Orthorhombic Li2TiO3 from first principles

Li2TiO3 was built from Li2ZrO3 (Cmmm) by replacing Zr by Ti.

How was it computed?
We optimised the atoms and lattice with plane-wave HSE06 in our DFT code, keeping the symmetry. We then ran RPA@r2SCAN (VASP) on the result. For comparison we relaxed it with r2SCAN (our DFT code).

Computing times, on virtual CPUs of a shared AMD EPYC server
Method | k-points | One run
HSE06 (our DFT code) | 7×7×9 | 29 s on 2 CPUs
r2SCAN (our DFT code) | 7×7×9 | 18 s on 1 CPU
TPSS (VASP) | 7×7×9 | not given
SCAN+rVV10 (VASP) | 7×7×9 | not given
SCAN0 (VASP) | 4×4×5 | not given
RPA@r2SCAN (VASP) | n/a | not given
One run is the wall time to compute the 6-atom cell from scratch, at fixed geometry with those k-points, plus any analysis of its bands, orbitals and charges, which differs between methods. The RPA's time for a cell covers about twenty starts of its program, on the primitive cell and several k-meshes, which count as one run.

A machine-learned potential finds that this structure, once disturbed, distorts and gains at least 17 meV per atom. The RPA's numerical error is about 5 meV per atom in a crystal with a clear gap and 15 in one without, or at times three times that, so it doesn't resolve smaller differences.

Where are the atoms?
data_Li2TiO3
_symmetry_space_group_name_H-M 'Cmmm'
_symmetry_Int_Tables_number 65
_cell_length_a 3.954
_cell_length_b 9.349
_cell_length_c 2.961
_cell_angle_alpha 90
_cell_angle_beta 90
_cell_angle_gamma 90
loop_
_atom_site_label
_atom_site_fract_x
_atom_site_fract_y
_atom_site_fract_z
Li1 0 0.1538 0
O1 0 0 0.5
O2 0 0.3635 0
Ti1 0 0.5 0.5

What does the calculation predict?
Property | HSE06 | r2SCAN | RPA@r2SCAN
Band gap (eV) | 3.72 | 2.52 | n/a
Formation energy (eV/atom) | −2.733 | −2.840 | −2.792
Volume per atom (Å³) | 9.12 | 9.18 | n/a
Harmonic-mean electron mass (m_e) | n/a | 0.943 | n/a

In HSE06 the gap is indirect. SCAN0 typically makes a semiconductor's gap 0.7 eV too wide. The hybrid SCAN0 in the program VASP disagrees on the band gap, giving 4.82 eV.

What has been measured?
A sample of this composition has been made, with a cell that fits Fm-3m (quoted by Sokolov et al., 2023).

What is known of its stability?
At 0 K, HSE06 finds it unstable, with imaginary vibration at the zone centre (down to 133i cm⁻¹).